Relaxed structures: Ru3NiCuAl3

Biaxial strain was applied to Ru3NiCuAl3 in the (001) plane. Positive strain is tensile. Indices refer to the conventional cell of the ordered crystal (Amm2). On the tetragonal axes of the simpler crystal in which Al and Cu aren't told apart, (001) is of the type {110}. The atoms and the rest of the lattice relaxed, so that the only stress is the imposed one.

Ru3NiCuAl3 (Amm2), relaxed in PBEsol (SIESTA):
{"group": "Amm2", "cell": {"a": 2.989, "b": 8.286, "c": 8.245}, "sites": [["Al", "2a", 0, 0, 0.5016], ["Al", "4d", 0, 0.2456, 0.2429], ["Cu", "2a", 0, 0, 0.0131], ["Ni", "2b", 0.5, 0, 0.254], ["Ru", "2b", 0.5, 0, 0.7592], ["Ru", "4e", 0.5, 0.2497, 0.9931]]}

Ru3NiCuAl3 (Amm2), -0.5% biaxial strain in the (001) plane, relaxed in PBE (VASP):
{"group": "Amm2", "cell": {"a": 3.0, "b": 8.32, "c": 8.339}, "sites": [["Al", "2a", 0, 0, 0.5024], ["Al", "4d", 0, 0.2464, 0.2425], ["Cu", "2a", 0, 0, 0.0135], ["Ni", "2b", 0.5, 0, 0.2556], ["Ru", "2b", 0.5, 0, 0.7582], ["Ru", "4e", 0.5, 0.2489, 0.4927]]}

Ru3NiCuAl3 (Amm2), -0.5% biaxial strain in the (001) plane, relaxed in PBEsol (SIESTA):
{"group": "Amm2", "cell": {"a": 2.975, "b": 8.244, "c": 8.274}, "sites": [["Al", "2a", 0, 0, 0.5018], ["Al", "4d", 0, 0.2453, 0.2428], ["Cu", "2a", 0, 0, 0.0133], ["Ni", "2b", 0.5, 0, 0.2541], ["Ru", "2b", 0.5, 0, 0.7593], ["Ru", "4e", 0.5, 0.2498, 0.993]]}

Ru3NiCuAl3 (Amm2), +0.5% biaxial strain in the (001) plane, relaxed in PBE (VASP):
{"group": "Amm2", "cell": {"a": 3.03, "b": 8.403, "c": 8.279}, "sites": [["Al", "2a", 0, 0, 0.5021], ["Al", "4d", 0, 0.2472, 0.2427], ["Cu", "2a", 0, 0, 0.0134], ["Ni", "2b", 0.5, 0, 0.2555], ["Ru", "2b", 0.5, 0, 0.758], ["Ru", "4e", 0.5, 0.2488, 0.4928]]}

Ru3NiCuAl3 (Amm2), +0.5% biaxial strain in the (001) plane, relaxed in PBEsol (SIESTA):
{"group": "Amm2", "cell": {"a": 3.005, "b": 8.327, "c": 8.215}, "sites": [["Al", "2a", 0, 0, 0.5014], ["Al", "4d", 0, 0.2459, 0.2431], ["Cu", "2a", 0, 0, 0.013], ["Ni", "2b", 0.5, 0, 0.2539], ["Ru", "2b", 0.5, 0, 0.7592], ["Ru", "4e", 0.5, 0.2497, 0.9932]]}

Ru3NiCuAl3 (Amm2), +1% biaxial strain in the (001) plane, relaxed in PBE (VASP):
{"group": "Amm2", "cell": {"a": 3.045, "b": 8.445, "c": 8.25}, "sites": [["Al", "2a", 0, 0, 0.5019], ["Al", "4d", 0, 0.2476, 0.2428], ["Cu", "2a", 0, 0, 0.0134], ["Ni", "2b", 0.5, 0, 0.2556], ["Ru", "2b", 0.5, 0, 0.7581], ["Ru", "4e", 0.5, 0.2488, 0.4927]]}

Ru3NiCuAl3 (Amm2), +1% biaxial strain in the (001) plane, relaxed in PBEsol (SIESTA):
{"group": "Amm2", "cell": {"a": 3.02, "b": 8.368, "c": 8.185}, "sites": [["Al", "2a", 0, 0, 0.5014], ["Al", "4d", 0, 0.2462, 0.2431], ["Cu", "2a", 0, 0, 0.0131], ["Ni", "2b", 0.5, 0, 0.2539], ["Ru", "2b", 0.5, 0, 0.7592], ["Ru", "4e", 0.5, 0.2497, 0.9931]]}

Ru3NiCuAl3 (Amm2), +1% biaxial strain in the (001) plane, other dimensions held, relaxed in PBE (VASP):
{"group": "Amm2", "cell": {"a": 3.045, "b": 8.445, "c": 8.309}, "sites": [["Al", "2a", 0, 0, 0.5025], ["Al", "4d", 0, 0.2476, 0.2426], ["Cu", "2a", 0, 0, 0.0134], ["Ni", "2b", 0.5, 0, 0.2557], ["Ru", "2b", 0.5, 0, 0.7583], ["Ru", "4e", 0.5, 0.2487, 0.4925]]}

Ru3NiCuAl3 (Amm2), +1% biaxial strain in the (001) plane, other dimensions held, relaxed in PBEsol (SIESTA):
{"group": "Amm2", "cell": {"a": 3.02, "b": 8.368, "c": 8.244}, "sites": [["Al", "2a", 0, 0, 0.5019], ["Al", "4d", 0, 0.2461, 0.2428], ["Cu", "2a", 0, 0, 0.0133], ["Ni", "2b", 0.5, 0, 0.2541], ["Ru", "2b", 0.5, 0, 0.7596], ["Ru", "4e", 0.5, 0.2498, 0.9928]]}
